Relaxed structures: Pb2FeBiO6

Films of Pb2FeBiO6 with (010) faces were cut to different thicknesses. Each has the bulk's composition, and bare surfaces. Indices refer to the conventional cell of the ordered crystal (C2/m). The in-plane lattice was held at the bulk's, and all atoms relaxed.

Pb2FeBiO6 (C2/m), spin-polarized, not the ground state, relaxed in PBEsol:
{"group": "C2/m", "cell": {"a": 9.658, "b": 5.652, "c": 5.916, "beta": 123.67}, "sites": [["Bi", "2a", 0, 0, 0], ["Fe", "2d", 0, 0.5, 0.5], ["O", "4i", 0.2172, 0.5, 0.7969], ["O", "8j", 0.0558, 0.2656, 0.3375], ["Pb", "4i", 0.2415, 0, 0.7158]]}

The (010) surface of Pb2FeBiO6 (C2/m), 5.7 Å film, spin-polarized, not the ground state, relaxed in r2SCAN:
20
Lattice="8.0909 0.0099 0 -0.4062 5.9389 0 0 0 18.4762" pbc="T T F"
O 7.645 1.671 6.837
O 0.04 4.278 6.837
Bi 3.842 2.974 7.506
Fe -0.203 2.969 7.807
Pb 6.186 0.028 8.082
O 1.636 2.575 8.139
O 6.049 3.374 8.139
Pb 1.498 5.921 8.082
O 4.269 1.493 8.91
O 3.415 4.456 8.91
O 7.664 1.492 9.566
O 0.021 4.457 9.566
O 2.206 0.4 10.337
O 5.478 5.549 10.337
Pb 1.938 2.993 10.394
Pb 5.747 2.956 10.394
Fe 4.045 0.005 10.669
Bi 0 0 10.97
O 4.289 1.313 11.639
O 3.396 4.636 11.639

The (010) surface of Pb2FeBiO6 (C2/m), 5.7 Å film, spin-polarized, not the ground state, relaxed in PBEsol:
20
Lattice="8.0582 -0.0005 0 -0.4122 5.9019 0 0 0 18.4762" pbc="T T F"
O 7.608 1.633 6.854
O 0.038 4.268 6.854
Bi 3.823 2.951 7.505
Fe -0.206 2.951 7.821
Pb 6.173 0.015 8.085
O 1.628 2.546 8.128
O 6.018 3.355 8.128
Pb 1.473 5.887 8.085
O 4.255 1.459 8.912
O 3.391 4.442 8.912
O 7.627 1.491 9.564
O 0.02 4.41 9.564
O 2.195 0.405 10.348
O 5.451 5.497 10.348
Pb 5.708 2.936 10.391
Pb 1.938 2.966 10.391
Fe 4.029 0 10.655
Bi 0 0 10.971
O 4.273 1.317 11.623
O 3.373 4.584 11.623

The (010) surface of Pb2FeBiO6 (C2/m), 8.5 Å film, spin-polarized, not the ground state, relaxed in r2SCAN:
30
Lattice="8.0909 0.0099 0 -0.4062 5.9389 0 0 0 21.3028" pbc="T T F"
O 7.587 1.683 6.634
O 0.097 4.266 6.634
Fe -0.203 2.969 7.67
Pb 6.232 0.11 7.819
Bi 3.842 2.974 7.8
Pb 1.453 5.839 7.819
O 1.581 2.512 8.044
O 6.104 3.437 8.044
O 4.307 1.443 9.175
O 7.544 1.409 9.195
O 0.141 4.54 9.195
O 3.378 4.506 9.175
Bi 0 0 10.651
Fe 4.045 0.005 10.651
O 2.093 0.447 10.651
Pb 5.931 2.848 10.651
Pb 1.754 3.101 10.651
O 5.592 5.501 10.651
O 4.307 1.443 12.127
O 7.544 1.409 12.108
O 0.141 4.54 12.108
O 3.378 4.506 12.127
O 1.581 2.512 13.259
O 6.104 3.437 13.259
Pb 6.232 0.11 13.484
Bi 3.842 2.974 13.503
Pb 1.453 5.839 13.484
Fe -0.203 2.969 13.633
O 7.587 1.683 14.669
O 0.097 4.266 14.669

The (010) surface of Pb2FeBiO6 (C2/m), 8.5 Å film, spin-polarized, not the ground state, relaxed in PBEsol:
30
Lattice="8.0582 -0.0005 0 -0.4122 5.9019 0 0 0 21.3028" pbc="T T F"
O 7.513 1.667 6.658
O 0.133 4.235 6.658
Fe -0.206 2.951 7.704
Pb 6.172 0.104 7.838
Bi 3.823 2.951 7.801
Pb 1.474 5.798 7.838
O 1.577 2.435 8.054
O 6.069 3.466 8.054
O 4.303 1.415 9.179
O 7.477 1.446 9.199
O 0.169 4.456 9.199
O 3.343 4.486 9.179
Bi 0 0 10.651
Fe 4.029 0 10.651
O 2.136 0.411 10.651
Pb 5.896 2.816 10.651
Pb 1.75 3.085 10.651
O 5.51 5.491 10.651
O 4.303 1.415 12.123
O 7.477 1.446 12.104
O 0.169 4.456 12.104
O 3.343 4.486 12.123
O 1.577 2.435 13.249
O 6.069 3.466 13.249
Pb 6.172 0.104 13.464
Bi 3.823 2.951 13.502
Pb 1.474 5.798 13.464
Fe -0.206 2.951 13.598
O 7.513 1.667 14.645
O 0.133 4.235 14.645

The (010) surface of Pb2FeBiO6 (C2/m), 11.3 Å film, spin-polarized, not the ground state, relaxed in r2SCAN:
40
Lattice="8.0909 0.0099 0 -0.4062 5.9389 0 0 0 24.1294" pbc="T T F"
O 7.645 1.678 6.634
O 0.04 4.271 6.634
Bi 3.842 2.974 7.463
Fe -0.203 2.969 7.631
Pb 6.237 0.053 7.887
Pb 1.448 5.896 7.887
O 1.636 2.566 7.975
O 6.049 3.383 7.975
O 4.326 1.461 8.846
O 3.359 4.488 8.846
O 7.645 1.51 9.292
O 0.039 4.439 9.292
O 2.234 0.372 10.195
Pb 5.915 2.887 10.241
Pb 1.77 3.061 10.241
O 5.451 5.576 10.195
Fe 4.045 0.005 10.452
Bi 0 0 10.833
O 4.292 1.274 11.578
O 3.392 4.675 11.578
O 7.641 1.711 12.552
O 0.044 4.238 12.552
Bi 3.842 2.974 13.296
Fe -0.203 2.969 13.678
Pb 6.018 0.097 13.888
O 1.609 2.602 13.934
O 6.076 3.347 13.934
Pb 1.667 5.852 13.888
O 4.288 1.475 14.838
O 3.397 4.474 14.838
O 7.608 1.524 15.284
O 0.077 4.425 15.284
O 2.207 0.408 16.154
Pb 5.696 2.932 16.242
Pb 1.989 3.017 16.242
O 5.478 5.54 16.154
Fe 4.045 0.005 16.499
Bi 0 0 16.666
O 4.288 1.307 17.496
O 3.396 4.642 17.496

The (010) surface of Pb2FeBiO6 (C2/m), 11.3 Å film, spin-polarized, not the ground state, relaxed in PBEsol:
40
Lattice="8.0582 -0.0005 0 -0.4122 5.9019 0 0 0 24.1294" pbc="T T F"
O 7.618 1.641 6.695
O 0.028 4.26 6.695
Bi 3.823 2.951 7.546
Fe -0.206 2.951 7.701
Pb 6.242 0.028 7.931
Pb 1.404 5.873 7.931
O 1.628 2.541 8.021
O 6.018 3.36 8.021
O 4.336 1.414 8.919
O 3.31 4.488 8.919
O 7.612 1.511 9.318
O 0.034 4.39 9.318
O 2.224 0.41 10.243
O 5.422 5.491 10.243
Pb 5.909 2.859 10.31
Pb 1.737 3.043 10.31
Fe 4.029 0 10.455
Bi 0 0 10.889
O 4.32 1.258 11.61
O 3.326 4.643 11.61
O 7.561 1.692 12.519
O 0.085 4.21 12.519
Bi 3.823 2.951 13.24
Fe -0.206 2.951 13.674
Pb 5.973 0.091 13.82
Pb 1.674 5.81 13.82
O 1.599 2.541 13.886
O 6.047 3.361 13.886
O 4.269 1.439 14.811
O 3.377 4.462 14.811
O 7.546 1.537 15.211
O 0.1 4.365 15.211
O 2.195 0.409 16.109
O 5.451 5.492 16.109
Pb 5.64 2.922 16.199
Pb 2.006 2.98 16.199
Fe 4.029 0 16.428
Bi 0 0 16.583
O 4.263 1.309 17.434
O 3.383 4.592 17.434
